Relaxed structures: InGaO3

The amount of F in InGaO3 was varied, by putting it in place of one O atom (4-fold site) in cells of 30 and 10 atoms. In each cell the atoms and the lattice relaxed.

F substituting for O (4-fold site) in InGaO3 (P63/mmc), 5.56% F, relaxed in PBEsol (VASP):
{"group": "P31m", "cell": {"a": 5.785, "c": 12.232}, "sites": [["F", "1a", 0, 0, 0.5867], ["Ga", "1a", 0, 0, 0.7657], ["Ga", "2b", "1/3", "2/3", 0.7491], ["Ga", "3c", 0, 0.6691, 0.2488], ["In", "3c", 0, 0.3369, 0.0022], ["In", "3c", 0, 0.347, 0.4937], ["O", "1a", 0, 0, 0.9197], ["O", "2b", "1/3", "2/3", 0.5851], ["O", "2b", "1/3", "2/3", 0.9112], ["O", "3c", 0, 0.3257, 0.7451], ["O", "3c", 0, 0.3366, 0.2537], ["O", "3c", 0, 0.6679, 0.0886], ["O", "3c", 0, 0.6796, 0.4137]]}

F substituting for O (4-fold site) in InGaO3 (P63/mmc), 16.7% F, relaxed in PBEsol (VASP):
10
Lattice="3.3462 0 0 -1.6731 2.8979 0 0 0 12.7029" pbc="T T T"
O 0 1.932 1.015
Ga 0 1.932 2.953
O 0 0 3.145
F 0 1.932 5.173
In 0 0 6.607
O 1.673 0.966 7.58
O 0 0 9.556
Ga 1.673 0.966 9.623
O 1.673 0.966 11.581
In 0 0 12.633
